Relaxed structures: MgV4AlC2

In MgV4AlC2, one Al atom in 4 was replaced by Ge, Tl or Pb. All runs used one cell of 32 atoms, in which the atoms and the lattice relaxed.

MgV4AlC2 (P-6m2), relaxed in r2SCAN+rVV10+SOC:
{"group": "P-6m2", "cell": {"a": 2.911, "c": 13.544}, "sites": [["Al", "1d", "1/3", "2/3", 0.5], ["C", "2i", "2/3", "1/3", 0.2582], ["Mg", "1a", 0, 0, 0], ["V", "2g", 0, 0, 0.3414], ["V", "2h", "1/3", "2/3", 0.1793]]}

MgV4AlC2 (P-6m2), relaxed in HSE06:
{"group": "P-6m2", "cell": {"a": 2.897, "c": 13.495}, "sites": [["Al", "1d", "1/3", "2/3", 0.5], ["C", "2i", "2/3", "1/3", 0.2584], ["Mg", "1a", 0, 0, 0], ["V", "2g", 0, 0, 0.341], ["V", "2h", "1/3", "2/3", 0.1805]]}

Ge substituting for Al in MgV4AlC2 (P-6m2), 1 in 4, relaxed in r2SCAN:
{"group": "P-6m2", "cell": {"a": 5.858, "c": 13.456}, "sites": [["Al", "3k", 0.0027, 0.5014, 0.5], ["C", "2i", "2/3", "1/3", 0.2605], ["C", "6n", 0.1665, 0.333, 0.2593], ["Ge", "1b", 0, 0, 0.5], ["Mg", "1c", "1/3", "2/3", 0], ["Mg", "3j", 0.3335, 0.1667, 0], ["V", "2g", 0, 0, 0.181], ["V", "2h", "1/3", "2/3", 0.3415], ["V", "6n", 0.3316, 0.1658, 0.3432], ["V", "6n", 0.5006, 0.0013, 0.1813]]}

Ge substituting for Al in MgV4AlC2 (P-6m2), 1 in 4, relaxed in PBEsol:
{"group": "P-6m2", "cell": {"a": 5.837, "c": 13.354}, "sites": [["Al", "3k", 0.0029, 0.5015, 0.5], ["C", "2i", "2/3", "1/3", 0.2607], ["C", "6n", 0.1665, 0.333, 0.2592], ["Ge", "1b", 0, 0, 0.5], ["Mg", "1c", "1/3", "2/3", 0], ["Mg", "3j", 0.3335, 0.1668, 0], ["V", "2g", 0, 0, 0.1809], ["V", "2h", "1/3", "2/3", 0.3409], ["V", "6n", 0.3314, 0.1657, 0.3427], ["V", "6n", 0.5007, 0.0014, 0.1813]]}

Ge substituting for Al in MgV4AlC2 (P-6m2), 1 in 4, relaxed in r2SCAN+rVV10+SOC:
{"group": "P-6m2", "cell": {"a": 5.844, "c": 13.43}, "sites": [["Al", "3k", 0.0027, 0.5014, 0.5], ["C", "2i", "2/3", "1/3", 0.2604], ["C", "6n", 0.1665, 0.333, 0.2591], ["Ge", "1b", 0, 0, 0.5], ["Mg", "1c", "1/3", "2/3", 0], ["Mg", "3j", 0.3335, 0.1667, 0], ["V", "2g", 0, 0, 0.1804], ["V", "2h", "1/3", "2/3", 0.3416], ["V", "6n", 0.3315, 0.1658, 0.3433], ["V", "6n", 0.5007, 0.0014, 0.1809]]}

Ge substituting for Al in MgV4AlC2 (P-6m2), 1 in 4, relaxed in HSE06:
{"group": "P-6m2", "cell": {"a": 5.827, "c": 13.354}, "sites": [["Al", "3k", 0.0029, 0.5014, 0.5], ["C", "2i", "2/3", "1/3", 0.2608], ["C", "6n", 0.1665, 0.3331, 0.2592], ["Ge", "1b", 0, 0, 0.5], ["Mg", "1c", "1/3", "2/3", 0], ["Mg", "3j", 0.3336, 0.1668, 0], ["V", "2g", 0, 0, 0.1821], ["V", "2h", "1/3", "2/3", 0.3409], ["V", "6n", 0.3311, 0.1656, 0.3429], ["V", "6n", 0.5009, 0.0019, 0.1825]]}

Tl substituting for Al in MgV4AlC2 (P-6m2), 1 in 4, relaxed in r2SCAN:
{"group": "P-6m2", "cell": {"a": 5.879, "c": 13.626}, "sites": [["Al", "3k", 0.5012, 0.0023, 0.5], ["C", "2i", "2/3", "1/3", 0.2548], ["C", "6n", 0.1668, 0.3337, 0.2568], ["Mg", "1c", "1/3", "2/3", 0], ["Mg", "3j", 0.3333, 0.1667, 0], ["Tl", "1b", 0, 0, 0.5], ["V", "2g", 0, 0, 0.1796], ["V", "2h", "1/3", "2/3", 0.3392], ["V", "6n", 0.0016, 0.5008, 0.1787], ["V", "6n", 0.3378, 0.1689, 0.3369]]}

Tl substituting for Al in MgV4AlC2 (P-6m2), 1 in 4, relaxed in PBEsol:
{"group": "P-6m2", "cell": {"a": 5.858, "c": 13.521}, "sites": [["Al", "3k", 0.5009, 0.0018, 0.5], ["C", "2i", "2/3", "1/3", 0.2548], ["C", "6n", 0.1669, 0.3338, 0.2568], ["Mg", "1c", "1/3", "2/3", 0], ["Mg", "3j", 0.3334, 0.1667, 0], ["Tl", "1b", 0, 0, 0.5], ["V", "2g", 0, 0, 0.1797], ["V", "2h", "1/3", "2/3", 0.3386], ["V", "6n", 0.0015, 0.5008, 0.1788], ["V", "6n", 0.3376, 0.1688, 0.3365]]}

Tl substituting for Al in MgV4AlC2 (P-6m2), 1 in 4, relaxed in r2SCAN+rVV10+SOC:
{"group": "P-6m2", "cell": {"a": 5.864, "c": 13.592}, "sites": [["Al", "3k", 0.501, 0.002, 0.5], ["C", "2i", "2/3", "1/3", 0.2551], ["C", "6n", 0.1668, 0.3336, 0.2568], ["Mg", "1c", "1/3", "2/3", 0], ["Mg", "3j", 0.3334, 0.1667, 0], ["Tl", "1b", 0, 0, 0.5], ["V", "2g", 0, 0, 0.1792], ["V", "2h", "1/3", "2/3", 0.3394], ["V", "6n", 0.0013, 0.5007, 0.1784], ["V", "6n", 0.3374, 0.1687, 0.3373]]}

Tl substituting for Al in MgV4AlC2 (P-6m2), 1 in 4, relaxed in HSE06:
{"group": "P-6m2", "cell": {"a": 5.845, "c": 13.535}, "sites": [["Al", "3k", 0.501, 0.002, 0.5], ["C", "2i", "2/3", "1/3", 0.2548], ["C", "6n", 0.167, 0.3339, 0.2567], ["Mg", "1c", "1/3", "2/3", 0], ["Mg", "3j", 0.3335, 0.1667, 0], ["Tl", "1b", 0, 0, 0.5], ["V", "2g", 0, 0, 0.1809], ["V", "2h", "1/3", "2/3", 0.3386], ["V", "6n", 0.0013, 0.5006, 0.1796], ["V", "6n", 0.3377, 0.1688, 0.3364]]}

Pb substituting for Al in MgV4AlC2 (P-6m2), 1 in 4, relaxed in r2SCAN:
{"group": "P-6m2", "cell": {"a": 5.898, "c": 13.584}, "sites": [["Al", "3k", 0.5012, 0.0024, 0.5], ["C", "2i", "2/3", "1/3", 0.2549], ["C", "6n", 0.1668, 0.3336, 0.2569], ["Mg", "1c", "1/3", "2/3", 0], ["Mg", "3j", 0.3332, 0.1666, 0], ["Pb", "1b", 0, 0, 0.5], ["V", "2g", 0, 0, 0.1798], ["V", "2h", "1/3", "2/3", 0.3395], ["V", "6n", 0.0016, 0.5008, 0.1793], ["V", "6n", 0.338, 0.169, 0.3371]]}

Pb substituting for Al in MgV4AlC2 (P-6m2), 1 in 4, relaxed in PBEsol:
{"group": "P-6m2", "cell": {"a": 5.874, "c": 13.487}, "sites": [["Al", "3k", 0.5009, 0.0018, 0.5], ["C", "2i", "2/3", "1/3", 0.255], ["C", "6n", 0.1668, 0.3337, 0.2569], ["Mg", "1c", "1/3", "2/3", 0], ["Mg", "3j", 0.3333, 0.1666, 0], ["Pb", "1b", 0, 0, 0.5], ["V", "2g", 0, 0, 0.1797], ["V", "2h", "1/3", "2/3", 0.3389], ["V", "6n", 0.0015, 0.5007, 0.1792], ["V", "6n", 0.3377, 0.1689, 0.3368]]}

Pb substituting for Al in MgV4AlC2 (P-6m2), 1 in 4, relaxed in r2SCAN+rVV10+SOC:
{"group": "P-6m2", "cell": {"a": 5.884, "c": 13.549}, "sites": [["Al", "3k", 0.5011, 0.0022, 0.5], ["C", "2i", "2/3", "1/3", 0.2551], ["C", "6n", 0.1668, 0.3335, 0.2568], ["Mg", "1c", "1/3", "2/3", 0], ["Mg", "3j", 0.3332, 0.1666, 0], ["Pb", "1b", 0, 0, 0.5], ["V", "2g", 0, 0, 0.1793], ["V", "2h", "1/3", "2/3", 0.3397], ["V", "6n", 0.0014, 0.5007, 0.179], ["V", "6n", 0.3376, 0.1688, 0.3374]]}

Pb substituting for Al in MgV4AlC2 (P-6m2), 1 in 4, relaxed in HSE06:
{"group": "P-6m2", "cell": {"a": 5.863, "c": 13.49}, "sites": [["Al", "3k", 0.5009, 0.0019, 0.5], ["C", "2i", "2/3", "1/3", 0.2551], ["C", "6n", 0.1669, 0.3337, 0.2567], ["Mg", "1c", "1/3", "2/3", 0], ["Mg", "3j", 0.3334, 0.1667, 0], ["Pb", "1b", 0, 0, 0.5], ["V", "2g", 0, 0, 0.1809], ["V", "2h", "1/3", "2/3", 0.3389], ["V", "6n", 0.001, 0.5005, 0.1803], ["V", "6n", 0.3375, 0.1687, 0.3369]]}
